Relaxed structures: Al2TaNbN4O2

The amount of C in Al2TaNbN4O2 was varied, by putting it in place of one N atom (site 2 of 4) in cells of 40, 20 and 10 atoms. In each cell the atoms and the lattice relaxed.

C substituting for N (site 2 of 4) in Al2TaNbN4O2 (P1), 6.25% C, spin-polarized, relaxed in PBE:
40
Lattice="-5.4804 6.1249 -0.0074 5.4907 6.1335 -0.0117 0.1772 0.016 -9.9448" pbc="T T T"
O -1.302 4.989 -9.919
O 4.154 4.972 -9.931
O 1.47 7.32 -9.917
O -3.951 7.386 -9.942
Al -1.099 5.287 -8.176
Al 4.314 5.282 -8.186
Al 1.617 6.995 -8.18
Al -3.786 7.056 -8.209
N 0.709 5.428 -7.726
N -1.972 6.891 -7.738
N 3.425 6.861 -7.711
C 0.737 11.552 -7.721
N 3.464 3.846 -7.259
N 0.774 2.304 -7.242
N -1.934 3.838 -7.242
N 0.783 8.431 -7.246
Nb -1.128 2.103 -6.776
Ta 1.583 4.029 -6.758
Nb -1.126 8.282 -6.778
Ta 1.672 10.086 -6.702
O -1.365 8.036 -4.952
O -1.384 1.9 -4.946
O 1.367 4.266 -4.927
O 1.378 10.397 -4.901
Al -1.202 2.198 -3.203
Al 1.533 3.922 -3.199
Al -1.194 8.33 -3.211
Al 1.539 10.049 -3.161
N 0.611 2.353 -2.756
N -2.131 3.76 -2.715
N 3.352 3.771 -2.736
N 0.613 8.482 -2.734
N 0.67 5.358 -2.271
N -2.071 6.885 -2.315
N 3.409 6.895 -2.299
N 0.674 11.49 -2.257
Nb -1.235 5.173 -1.803
Nb 4.241 5.176 -1.808
Ta -3.963 7.08 -1.82
Ta 1.512 7.071 -1.801

C substituting for N (site 2 of 4) in Al2TaNbN4O2 (P1), 12.5% C, spin-polarized, relaxed in PBE:
20
Lattice="-0.0123 -6.1494 0.0134 5.4366 3.074 4.9608 -5.6047 3.0527 4.9671" pbc="T T T"
Al 1.517 0.899 1.749
Al -1.369 -0.889 1.775
C 0.537 -0.737 2.247
N -2.267 0.684 2.283
N 0.579 -3.871 2.717
N -2.222 -2.359 2.659
Nb -1.345 -4.05 3.169
Ta 1.475 -2.207 3.257
O -4.263 -1.862 4.999
O -1.555 1.916 4.986
O 3.902 1.904 4.988
O 1.202 -1.884 5.057
Al -1.38 2.207 6.736
Al 1.356 3.915 6.787
N 0.436 2.339 7.191
N -2.263 3.809 7.168
N 0.494 -0.79 7.706
N -2.242 0.764 7.663
Nb -1.414 -0.957 8.147
Ta 1.335 0.932 8.133

C substituting for N (site 2 of 4) in Al2TaNbN4O2 (P1), 25% C, spin-polarized, relaxed in PBE:
10
Lattice="5.5902 0.0173 -0.0017 0.0805 -3.0841 -4.9514 0.1004 3.1199 -4.9729" pbc="T T T"
Al 4.383 -0.827 -8.155
Al 1.699 0.93 -8.125
C 0.713 -0.723 -7.687
N 3.527 0.785 -7.683
O 4.151 2.002 -4.964
O 1.456 -1.838 -4.896
N 3.456 0.768 -2.328
N 0.676 -0.794 -2.231
Nb 4.335 -0.925 -1.817
Ta 1.583 0.88 -1.743
